Relaxed structures: Pd4Cu5

Films of Pd4Cu5 were cut with (100) or (110) faces. Each has the bulk's composition, and bare surfaces. Indices refer to the conventional cell of the ordered crystal (I4/mmm). On the cubic axes of the simpler crystal in which Cu and Pd aren't told apart, (100) is of the type {110} and (110) is of the type {100}. The in-plane lattice was held at the bulk's, and all atoms relaxed.

Pd4Cu5 (I4/mmm), relaxed in SOGGA (VASP):
{"group": "I4/mmm", "cell": {"a": 7.963, "c": 3.623}, "sites": [["Cu", "2a", 0, 0, 0], ["Cu", "8i", 0, 0.3394, 0], ["Pd", "8h", 0.1661, 0.1661, 0.5]]}

Pd4Cu5 (I4/mmm), relaxed in r2SCAN+D3(BJ) (our DFT code):
{"group": "I4/mmm", "cell": {"a": 8.008, "c": 3.611}, "sites": [["Cu", "2a", 0, 0, 0], ["Cu", "8i", 0, 0.3407, 0], ["Pd", "8h", 0.1658, 0.1658, 0.5]]}

Pd4Cu5 (I4/mmm), relaxed in WC (SIESTA):
{"group": "I4/mmm", "cell": {"a": 8.018, "c": 3.623}, "sites": [["Cu", "2a", 0, 0, 0], ["Cu", "8i", 0, 0.3405, 0], ["Pd", "8h", 0.1659, 0.1659, 0.5]]}

The (100) surface of Pd4Cu5 (I4/mmm), 8.0 Å film, relaxed in r2SCAN (our DFT code):
18
Lattice="8.059 0 0 0 3.6407 0 0 0 19.6552" pbc="T T F"
Pd 2.586 0 6.456
Pd 5.473 0 6.456
Cu 0 0 6.728
Cu 4.029 1.82 7.713
Cu 1.296 1.82 7.83
Cu 6.763 1.82 7.83
Pd 2.694 0 9.106
Pd 5.365 0 9.106
Cu 0 0 9.178
Pd 1.336 1.82 10.549
Cu 4.029 1.82 10.478
Pd 6.723 1.82 10.549
Cu 2.734 0 11.825
Cu 5.325 0 11.825
Cu 0 0 11.942
Cu 4.029 1.82 12.927
Pd 1.444 1.82 13.199
Pd 6.615 1.82 13.199

The (100) surface of Pd4Cu5 (I4/mmm), 8.0 Å film, relaxed in PBEsol (our DFT code):
18
Lattice="7.9972 0 0 0 3.6306 0 0 0 19.6552" pbc="T T F"
Pd 2.581 0 6.49
Pd 5.416 0 6.49
Cu 0 0 6.739
Cu 3.999 1.815 7.743
Cu 1.289 1.815 7.841
Cu 6.708 1.815 7.841
Pd 2.672 0 9.119
Pd 5.326 0 9.119
Cu 0 0 9.182
Pd 1.327 1.815 10.536
Cu 3.999 1.815 10.473
Pd 6.67 1.815 10.536
Cu 2.71 0 11.814
Cu 5.287 0 11.814
Cu 0 0 11.912
Cu 3.999 1.815 12.916
Pd 1.418 1.815 13.165
Pd 6.579 1.815 13.165

The (100) surface of Pd4Cu5 (I4/mmm), 8.0 Å film, relaxed in SOGGA (VASP):
18
Lattice="7.9633 0 0 0 3.6232 0 0 0 19.6552" pbc="T T F"
Pd 2.575 0 6.503
Pd 5.388 0 6.503
Cu 0 0 6.74
Cu 1.286 1.812 7.849
Cu 3.982 1.812 7.758
Cu 6.678 1.812 7.849
Pd 2.659 0 9.122
Pd 5.304 0 9.122
Cu 0 0 9.183
Pd 1.323 1.812 10.533
Cu 3.982 1.812 10.472
Pd 6.641 1.812 10.533
Cu 2.696 0 11.806
Cu 5.267 0 11.806
Cu 0 0 11.898
Cu 3.982 1.812 12.915
Pd 1.407 1.812 13.153
Pd 6.557 1.812 13.153

The (100) surface of Pd4Cu5 (I4/mmm), 8.0 Å film, relaxed in r2SCAN+D3(BJ) (our DFT code):
18
Lattice="8.008 0 0 0 3.6116 0 0 0 19.6552" pbc="T T F"
Pd 2.57 0 6.449
Pd 5.438 0 6.449
Cu 0 0 6.722
Cu 4.004 1.806 7.716
Cu 1.286 1.806 7.835
Cu 6.722 1.806 7.835
Pd 2.677 0 9.104
Pd 5.331 0 9.104
Cu 0 0 9.175
Cu 4.004 1.806 10.48
Pd 1.327 1.806 10.551
Pd 6.681 1.806 10.551
Cu 2.718 0 11.82
Cu 5.29 0 11.82
Cu 0 0 11.939
Cu 4.004 1.806 12.933
Pd 1.434 1.806 13.206
Pd 6.574 1.806 13.206

The (100) surface of Pd4Cu5 (I4/mmm), 8.0 Å film, relaxed in WC (SIESTA):
18
Lattice="8.0177 0 0 0 3.6235 0 0 0 19.6552" pbc="T T F"
Pd 2.591 0 6.476
Pd 5.426 0 6.476
Cu 0 0 6.717
Cu 4.009 1.812 7.746
Cu 1.295 1.812 7.842
Cu 6.723 1.812 7.842
Pd 2.679 0 9.114
Pd 5.338 0 9.114
Cu 0 0 9.17
Pd 1.329 1.812 10.541
Cu 4.009 1.812 10.485
Pd 6.688 1.812 10.541
Cu 2.714 0 11.813
Cu 5.303 0 11.813
Cu 0 0 11.909
Cu 4.009 1.812 12.938
Pd 1.418 1.812 13.18
Pd 6.6 1.812 13.18

The (110) surface of Pd4Cu5 (I4/mmm), 11.3 Å film, relaxed in r2SCAN (our DFT code):
18
Lattice="5.9822 0.0074 0 -1.1121 3.4667 0 0 0 22.5006" pbc="T T F"
Pd 0 0 6.412
Cu 3.592 1.152 6.594
Cu 1.278 2.322 6.594
Cu -0.556 1.733 8.349
Pd 1.779 0.571 8.406
Pd 3.091 2.903 8.406
Pd 0 0 10.299
Cu 3.576 1.147 10.34
Cu 1.294 2.327 10.34
Cu 1.85 0.593 12.161
Pd -0.556 1.733 12.202
Cu 3.02 2.881 12.161
Pd 3.647 1.17 14.094
Pd 1.223 2.304 14.094
Cu 0 0 14.151
Cu 1.834 0.588 15.906
Cu 3.036 2.886 15.906
Pd -0.556 1.733 16.089

The (110) surface of Pd4Cu5 (I4/mmm), 11.3 Å film, relaxed in PBEsol (our DFT code):
18
Lattice="5.9391 -0.0011 0 -1.109 3.457 0 0 0 22.5006" pbc="T T F"
Pd 0 0 6.462
Cu 3.57 1.145 6.622
Cu 1.26 2.311 6.622
Pd 1.77 0.568 8.427
Cu -0.555 1.729 8.382
Pd 3.06 2.888 8.427
Pd 0 0 10.308
Cu 3.553 1.14 10.343
Cu 1.277 2.316 10.343
Cu 1.832 0.588 12.157
Pd -0.555 1.729 12.193
Cu 2.998 2.868 12.157
Cu 0 0 14.119
Pd 3.614 1.159 14.074
Pd 1.216 2.296 14.074
Cu 1.815 0.582 15.878
Cu 3.015 2.874 15.878
Pd -0.555 1.729 16.039

The (110) surface of Pd4Cu5 (I4/mmm), 11.3 Å film, relaxed in SOGGA (VASP):
18
Lattice="5.9151 -0.005 0 -1.1068 3.45 0 0 0 22.5006" pbc="T T F"
Pd 0 0 6.482
Cu 3.556 1.141 6.636
Cu 1.252 2.304 6.636
Pd 1.764 0.566 8.437
Cu -0.553 1.725 8.395
Pd 3.044 2.879 8.437
Pd 0 0 10.312
Cu 3.54 1.136 10.344
Cu 1.268 2.309 10.344
Cu 1.822 0.584 12.156
Pd -0.553 1.725 12.189
Cu 2.987 2.861 12.156
Cu 0 0 14.105
Pd 3.598 1.154 14.064
Pd 1.211 2.291 14.064
Cu 1.806 0.579 15.864
Cu 3.003 2.866 15.864
Pd -0.553 1.725 16.019

The (110) surface of Pd4Cu5 (I4/mmm), 11.3 Å film, relaxed in r2SCAN+D3(BJ) (our DFT code):
18
Lattice="5.9435 0.0102 0 -1.1032 3.439 0 0 0 22.5006" pbc="T T F"
Pd 0 0 6.411
Cu 3.565 1.144 6.592
Cu 1.275 2.306 6.592
Pd 1.765 0.566 8.413
Cu -0.552 1.719 8.358
Pd 3.075 2.883 8.413
Pd 0 0 10.302
Cu 3.552 1.139 10.344
Cu 1.288 2.31 10.344
Cu 1.84 0.59 12.157
Pd -0.552 1.719 12.199
Cu 3 2.859 12.157
Cu 0 0 14.143
Pd 3.626 1.163 14.088
Pd 1.214 2.286 14.088
Cu 1.827 0.586 15.909
Cu 3.013 2.863 15.909
Pd -0.552 1.719 16.09

The (110) surface of Pd4Cu5 (I4/mmm), 11.3 Å film, relaxed in WC (SIESTA):
18
Lattice="5.9518 0.0067 0 -1.1068 3.4503 0 0 0 22.5006" pbc="T T F"
Pd 0 0 6.441
Cu 3.577 1.147 6.611
Cu 1.268 2.31 6.611
Pd 1.771 0.568 8.42
Cu -0.553 1.725 8.381
Pd 3.074 2.889 8.42
Pd 0 0 10.305
Cu 3.557 1.141 10.343
Cu 1.288 2.316 10.343
Cu 1.841 0.591 12.158
Pd -0.553 1.725 12.195
Cu 3.004 2.866 12.158
Cu 0 0 14.119
Pd 3.627 1.164 14.081
Pd 1.218 2.293 14.081
Cu 1.822 0.584 15.89
Cu 3.023 2.873 15.89
Pd -0.553 1.725 16.06
